Computed properties of Ta3Nb2Se4 (Cm)

Ta3Nb2Se4 was modelled from Nb5Se4 (I4/m) by replacing 60% of the Nb by Ta in an ordered pattern.

Structure relaxed by r2SCAN in the program VASP. Also run on that structure: LDA (VASP). Relaxed separately: PBEsol (GPAW) and the machine-learned potential PET-MAD-S 1.6.

Computing times, on virtual CPUs of a shared Intel Xeon server
Method | k-points | One run
r2SCAN (VASP) | 10×10×10 | not given
r2SCAN (GPAW) | 10×10×10 | 19 min on 8 CPUs
PBEsol (GPAW) | 10×10×10 | 7.2 min on 8 CPUs
LDA (VASP) | 10×10×10 | not given
SCAN+rVV10 (VASP) | 10×10×10 | not given
PET-MAD-S 1.6 | n/a | under 1 s on 1 CPU
One run is the wall time to compute the 9-atom cell from scratch, at fixed geometry with those k-points, plus any analysis of its bands, orbitals and charges, which differs between methods.

The density of states is a broadened average over interpolated bands, and can be 20% or more from the value at the Fermi level itself.

Property | r2SCAN | PBEsol | PET-MAD-S 1.6 | LDA
Formation energy (eV/atom) | −0.629 | −0.630 | −0.655 | n/a
Volume per atom (Å³) | 18.66 | 18.17 | 18.51 | n/a
Bulk modulus (GPa) | n/a | n/a | 121 | n/a
Density of states within 0.4 eV of E_F (states/eV per atom) | 0.49 | 0.52 | n/a | 0.54

It has no band gap in r2SCAN, and the states at the Fermi level are mainly Ta d and Nb d.

At 0 K, PET-MAD-S 1.6 finds no imaginary vibration in a supercell of 36 atoms. Its r2SCAN energy of mixing from Nb5Se4 and Ta5Se4 in the I4/m structure is +13 meV/atom.

The crystal is monoclinic (Cm). Its primitive cell in extended XYZ format, in Å:
9
Lattice="0 0 -3.4183 4.9446 -4.9918 -1.7092 -4.9209 -4.9682 1.7092" pbc="T T T"
Se -2.105 -4.416 -1.709
Se 2.142 -5.558 -1.709
Se 0.56 -2.817 -3.418
Se -0.536 -7.131 0
Nb -0.002 -0.002 0
Nb 3.011 -3.705 -3.418
Ta -1.279 -1.938 -1.709
Ta 1.296 -8.029 -1.709
Ta -2.993 -6.245 0